Relaxed structures: Ca2Cu4GeAs3

In Ca2Cu4GeAs3, a fraction x of the Ge atoms was replaced by Si. Every composition used one cell of 20 atoms with 2 of these sites, and the atoms and the lattice relaxed.

Ca2Cu4GeAs3 (P-4m2), relaxed in r2SCAN (our DFT code):
{"group": "P-4m2", "cell": {"a": 4.1, "c": 10.359}, "sites": [["As", "1d", 0, 0, 0.5], ["As", "2g", 0, 0.5, 0.1351], ["Ca", "2g", 0, 0.5, 0.7596], ["Cu", "1a", 0, 0, 0], ["Cu", "1b", 0.5, 0.5, 0], ["Cu", "2g", 0, 0.5, 0.364], ["Ge", "1c", 0.5, 0.5, 0.5]]}

Ca2Cu4GeAs3 (P-4m2), relaxed in PBEsol (our DFT code):
{"group": "P-4m2", "cell": {"a": 4.068, "c": 10.294}, "sites": [["As", "1d", 0, 0, 0.5], ["As", "2g", 0, 0.5, 0.1345], ["Ca", "2g", 0, 0.5, 0.76], ["Cu", "1a", 0, 0, 0], ["Cu", "1b", 0.5, 0.5, 0], ["Cu", "2g", 0, 0.5, 0.3629], ["Ge", "1c", 0.5, 0.5, 0.5]]}

Ca2Cu4GeAs3 (P-4m2), relaxed in BEEF-vdW (VASP):
{"group": "P-4m2", "cell": {"a": 4.163, "c": 10.601}, "sites": [["As", "1d", 0, 0, 0.5], ["As", "2g", 0, 0.5, 0.1353], ["Ca", "2g", 0, 0.5, 0.7616], ["Cu", "1a", 0, 0, 0], ["Cu", "1b", 0.5, 0.5, 0], ["Cu", "2g", 0, 0.5, 0.3621], ["Ge", "1c", 0.5, 0.5, 0.5]]}

Ca2Cu4GeAs3 (P-4m2), relaxed in HSE06 (our DFT code):
{"group": "P-4m2", "cell": {"a": 4.098, "c": 10.558}, "sites": [["As", "1d", 0, 0, 0.5], ["As", "2g", 0, 0.5, 0.1353], ["Ca", "2g", 0, 0.5, 0.7633], ["Cu", "1a", 0, 0, 0], ["Cu", "1b", 0.5, 0.5, 0], ["Cu", "2g", 0, 0.5, 0.3609], ["Ge", "1c", 0.5, 0.5, 0.5]]}

Ca4Cu8SiGeAs6 (I-42m), relaxed in PBEsol (our DFT code):
{"group": "I-42m", "cell": {"a": 5.73, "c": 20.556}, "sites": [["As", "4c", 0, 0.5, 0], ["As", "8i", 0.2494, 0.2494, 0.8177], ["Ca", "8i", 0.2489, 0.2489, 0.6293], ["Cu", "4d", 0, 0.5, 0.25], ["Cu", "4e", 0, 0, 0.2502], ["Cu", "8i", 0.2426, 0.2426, 0.9324], ["Ge", "2b", 0, 0, 0.5], ["Si", "2a", 0, 0, 0]]}

Ca4Cu8SiGeAs6 (I-42m), relaxed in BEEF-vdW (VASP):
{"group": "I-42m", "cell": {"a": 5.86, "c": 21.147}, "sites": [["As", "4c", 0, 0.5, 0], ["As", "8i", 0.2494, 0.2494, 0.8182], ["Ca", "8i", 0.2486, 0.2486, 0.6298], ["Cu", "4d", 0, 0.5, 0.25], ["Cu", "4e", 0, 0, 0.2502], ["Cu", "8i", 0.2402, 0.2402, 0.9323], ["Ge", "2b", 0, 0, 0.5], ["Si", "2a", 0, 0, 0]]}

Ca4Cu8SiGeAs6 (I-42m), relaxed in HSE06 (our DFT code):
{"group": "I-42m", "cell": {"a": 5.77, "c": 21.081}, "sites": [["As", "4c", 0, 0.5, 0], ["As", "8i", 0.2494, 0.2494, 0.8182], ["Ca", "8i", 0.2487, 0.2487, 0.6309], ["Cu", "4d", 0, 0.5, 0.25], ["Cu", "4e", 0, 0, 0.2502], ["Cu", "8i", 0.2418, 0.2418, 0.9315], ["Ge", "2b", 0, 0, 0.5], ["Si", "2a", 0, 0, 0]]}

Ca2Cu4SiAs3 (P-4m2), relaxed in r2SCAN (our DFT code):
{"group": "P-4m2", "cell": {"a": 4.068, "c": 10.329}, "sites": [["As", "1d", 0, 0, 0.5], ["As", "2g", 0, 0.5, 0.1369], ["Ca", "2g", 0, 0.5, 0.757], ["Cu", "1a", 0, 0, 0], ["Cu", "1b", 0.5, 0.5, 0], ["Cu", "2g", 0, 0.5, 0.368], ["Si", "1c", 0.5, 0.5, 0.5]]}

Ca2Cu4SiAs3 (P-4m2), relaxed in PBEsol (our DFT code):
{"group": "P-4m2", "cell": {"a": 4.035, "c": 10.263}, "sites": [["As", "1d", 0, 0, 0.5], ["As", "2g", 0, 0.5, 0.1364], ["Ca", "2g", 0, 0.5, 0.7572], ["Cu", "1a", 0, 0, 0], ["Cu", "1b", 0.5, 0.5, 0], ["Cu", "2g", 0, 0.5, 0.3667], ["Si", "1c", 0.5, 0.5, 0.5]]}

Ca2Cu4SiAs3 (P-4m2), relaxed in BEEF-vdW (VASP):
{"group": "P-4m2", "cell": {"a": 4.122, "c": 10.551}, "sites": [["As", "1d", 0, 0, 0.5], ["As", "2g", 0, 0.5, 0.1376], ["Ca", "2g", 0, 0.5, 0.7574], ["Cu", "1a", 0, 0, 0], ["Cu", "1b", 0.5, 0.5, 0], ["Cu", "2g", 0, 0.5, 0.3669], ["Si", "1c", 0.5, 0.5, 0.5]]}

Ca2Cu4SiAs3 (P-4m2), relaxed in HSE06 (our DFT code):
{"group": "P-4m2", "cell": {"a": 4.063, "c": 10.522}, "sites": [["As", "1d", 0, 0, 0.5], ["As", "2g", 0, 0.5, 0.1372], ["Ca", "2g", 0, 0.5, 0.7599], ["Cu", "1a", 0, 0, 0], ["Cu", "1b", 0.5, 0.5, 0], ["Cu", "2g", 0, 0.5, 0.3649], ["Si", "1c", 0.5, 0.5, 0.5]]}
